Orthorhombic CsAlSO from first principles

CsAlSO was modelled from CsAlO2 (Fd-3m) by replacing 50% of the O by S in an ordered pattern.

Method
Structure relaxed by PBE in the program VASP. Also run on that structure: the hybrid HSE06 (VASP) and r2SCAN (GPAW). Relaxed separately: the machine-learned potential MACE-MPA-0.

Computing times, on virtual CPUs of a shared server
Method | k-points | One run
PBE (VASP) | 6×6×6 | not given
r2SCAN (GPAW) | 6×6×6 | 5.4 min on 8 CPUs
HSE06 (VASP) | 3×3×3 | not given
MACE-MPA-0 | n/a | under 1 s on 1 CPU
One run is the wall time to compute the 8-atom cell from scratch, at fixed geometry with those k-points, plus any analysis of its bands, orbitals and charges, which differs between methods.

The cell's proportions changed by 23% as it relaxed. A machine-learned potential finds that this structure, once disturbed, distorts and gains at least 44 meV per atom. The formation energy's elemental references include the S8 molecule.

Structure
data_CsAlSO
_symmetry_space_group_name_H-M 'Imma'
_symmetry_Int_Tables_number 74
_cell_length_a 5.931
_cell_length_b 7.317
_cell_length_c 9.068
_cell_angle_alpha 90
_cell_angle_beta 90
_cell_angle_gamma 90
loop_
_atom_site_label
_atom_site_fract_x
_atom_site_fract_y
_atom_site_fract_z
S1 0 0 0.5
O1 0.25 0.25 0.75
Al1 0 0.25 0.6524
Cs1 0 0.25 0.1089

Properties
Band gap (eV): PBE gives 3.00, HSE06 gives 4.14, r2SCAN gives 3.62
Formation energy (eV/atom): PBE gives −1.872, MACE-MPA-0 gives −1.896
Volume per atom (Å³): PBE gives 24.59, MACE-MPA-0 gives 24.37
Bulk modulus (GPa): PBE gives 53, MACE-MPA-0 gives 44
Harmonic-mean electron mass (m_e): PBE gives 0.336
Harmonic-mean hole mass (m_e): PBE gives 0.89

In PBE the gap is direct; the valence edge is mainly S p; the conduction edge is mainly Al s and S s.

Stability
At 0 K, PBE finds it unstable, with imaginary vibration at the zone centre (down to 87i cm⁻¹).